Crystal record: MgSn2Bi2 (Cmc21)

MgSn2Bi2 was modelled from MgSn2Sb2 (Cmc21) by replacing Sb by Bi.

We optimised the atoms and lattice with plane-wave PBEsol in our DFT code, keeping the symmetry. For comparison we relaxed it with the hybrid HSE06 (our DFT code) and the machine-learned potential MACE-MPA-0.

Computing times, on virtual CPUs of a shared AMD EPYC server
Method | k-points | One run
PBEsol (our DFT code) | 6×5×6 | 1.7 min on 1 CPU
r2SCAN (our DFT code) | 6×5×6 | 73 s on 1 CPU
HSE06 (our DFT code) | 6×5×6 | 1.7 min on 8 CPUs
HSE06 (VASP) | 4×3×4 | not given
MACE-MPA-0 | n/a | under 1 s on 1 CPU
One run is the wall time to compute the 10-atom cell from scratch, at fixed geometry with those k-points, plus any analysis of its bands, orbitals and charges, which differs between methods.

PBEsol: This metal's shear constants change too much with the k-mesh or smearing to give. HSE06 tends to make a metal's bands too wide and its moments too large, so a GGA is often nearer to measurement. The density of states is a broadened average over interpolated bands, and can be 20% or more from the value at the Fermi level itself.

data_MgSn2Bi2
_symmetry_space_group_name_H-M 'Cmc21'
_symmetry_Int_Tables_number 36
_cell_length_a 4.831
_cell_length_b 17.653
_cell_length_c 6.663
_cell_angle_alpha 90
_cell_angle_beta 90
_cell_angle_gamma 90
loop_
_atom_site_label
_atom_site_fract_x
_atom_site_fract_y
_atom_site_fract_z
Mg1 0 0.0909 0.9899
Sn1 0 0.6998 0.314
Sn2 0 0.4962 0.2409
Bi1 0 0.0886 0.4495
Bi2 0 0.3179 0.3503

Formation energy (eV/atom): PBEsol gives −0.045, HSE06 gives 0.016, MACE-MPA-0 gives −0.021
Volume per atom (Å³): PBEsol gives 28.41, HSE06 gives 29.65, MACE-MPA-0 gives 29.93
Bulk modulus (GPa): PBEsol gives 24, MACE-MPA-0 gives 30
Density of states at E_F (states/eV per atom): PBEsol gives 0.40, HSE06 gives 0.28
Highest phonon at Γ (cm⁻¹): PBEsol gives 175, MACE-MPA-0 gives 154

It has no band gap in PBEsol, and the states at the Fermi level are mainly Bi p and Sn p. It has none in HSE06 either. r2SCAN-L in the program VASP has no result, as it failed a test of convergence.

At 0 K, PBEsol finds no imaginary vibration at the zone centre.